Crystal record: WMo2Cr (F-43m)

The starting structure is a calculated one from the Open Quantum Materials Database.

How was it computed?
Structure relaxed by r2SCAN in the program VASP. Also run on that structure: the hybrid HSE06 (VASP) and PBEsol+SOC (VASP). Relaxed separately: PBEsol (VASP).

Computing times, on virtual CPUs of a shared Intel Xeon server
Method | k-points | One run
r2SCAN (VASP) | 8×8×8 | not given
r2SCAN (GPAW) | 8×8×8 | 95 s on 8 CPUs
PBEsol (VASP) | 8×8×8 | not given
PBEsol+SOC (VASP) | 8×8×8 | not given
r2SCAN-L (VASP) | 8×8×8 | not given
HSEsol (VASP) | 4×4×4 | not given
HSE06 (VASP) | 4×4×4 | not given
PBEsol+DMFT (w2dynamics) | 10×10×10 | not given
One run is the wall time to compute the 4-atom cell from scratch, at fixed geometry with those k-points, plus any analysis of its bands, orbitals and charges, which differs between methods. DMFT's k-points and times are for primitive cells, which can have fewer atoms, and one run covers its bands and all the iterations of its loop.

The spins were started parallel, and another order may lie lower.

What does the calculation predict?
Property | Method and value
Formation energy (eV/atom) | r2SCAN gives 0.120, PBEsol gives 0.051
Spin moment per atom (μB) | r2SCAN gives 0.11, HSE06 gives 0.00, PBEsol gives 0.05, PBEsol+SOC gives 0.05
Volume per atom (Å³) | r2SCAN gives 14.78, PBEsol gives 14.45
Bulk modulus (GPa) | PBEsol gives 289
Shear modulus (GPa) | PBEsol gives 144
Debye temperature from elasticity (K) | PBEsol gives 466
Highest TO phonon at Γ (cm⁻¹) | PBEsol gives 260

It has no band gap in r2SCAN. With 10×10×10 k-points in place of 8×8×8, r2SCAN gives a spin moment per atom of 0.06 μB. Dynamical mean-field theory (PBEsol+DMFT in w2dynamics; U = 4.5 eV and J = 0.7 eV on Cr d; U = 3.2 eV and J = 0.53 eV on Mo d) describes the paramagnet at 600 K. Such results depend on U and J. The paramagnet is a Fermi liquid. It has a mass enhancement of 1.2 and no large unscreened d moment.

What is known of its stability?
At 0 K, PBEsol finds no imaginary vibration at the zone centre. In r2SCAN it is unstable against its elements.

Where are the atoms?
Cubic, F-43m (No. 216), with a = 6.184 Å
Cr 4d (1/4, 1/4, 3/4)
Mo 4b (0, 0, 1/2), 4c (1/4, 1/4, 1/4)
W 4a (0, 0, 0)